Al7P3As4 (C2)

The starting structure is that of AlAs (F-43m), with 3/7 of the As replaced by P in one ordered arrangement.

We optimised the atoms and lattice with plane-wave PBE in VASP, keeping the symmetry. We then ran the hybrid HSE06@PBE (GPAW) on the result. For comparison we relaxed it with the machine-learned potential SevenNet-l3i5.

Computing times, on virtual CPUs of a shared server
Method | k-points | One run
PBE (VASP) | 5×5×3 | not given
HSE06@PBE (GPAW) | 3×3×2 | 1.8 min on 2 CPUs
SevenNet-l3i5 | n/a | under 1 s on 1 CPU
One run is the wall time to compute the 14-atom cell from scratch, at fixed geometry with those k-points, plus any analysis of its bands, orbitals and charges, which differs between methods.

The formation energy's elemental references include orthorhombic P.

The crystal is monoclinic (C2). Its primitive cell in extended XYZ format, in Å:
14
Lattice="-2.8168 -6.2953 -0.0001 2.8168 -6.2953 -0.0001 0 1.264 8.8165" pbc="T T T"
Al 1.598 -8.214 5.593
Al -1.276 -5.663 4.408
Al 1.598 -3.112 3.224
Al 1.68 -6.925 1.89
Al -1.232 -4.449 0.607
Al -1.232 -6.877 8.21
Al 1.68 -4.401 6.926
P 0.198 -1.251 3.779
P -2.616 -6.295 0
P 0.198 -10.075 5.037
As 0.204 -5.039 2.529
As 0.202 -8.811 1.289
As 0.202 -2.515 7.527
As 0.204 -6.288 6.287

At 0 K, SevenNet-l3i5 finds no imaginary vibration in a supercell of 56 atoms.

Property | Method and value
Band gap (eV) | PBE gives 1.51, HSE06@PBE gives 2.17
Formation energy (eV/atom) | PBE gives −0.546, SevenNet-l3i5 gives −0.568
Volume per atom (Å³) | PBE gives 22.33, SevenNet-l3i5 gives 22.20
Bulk modulus (GPa) | SevenNet-l3i5 gives 77
Harmonic-mean hole mass (m_e) | PBE gives 0.28

In PBE the gap is indirect; the valence edge is mainly As p and P p.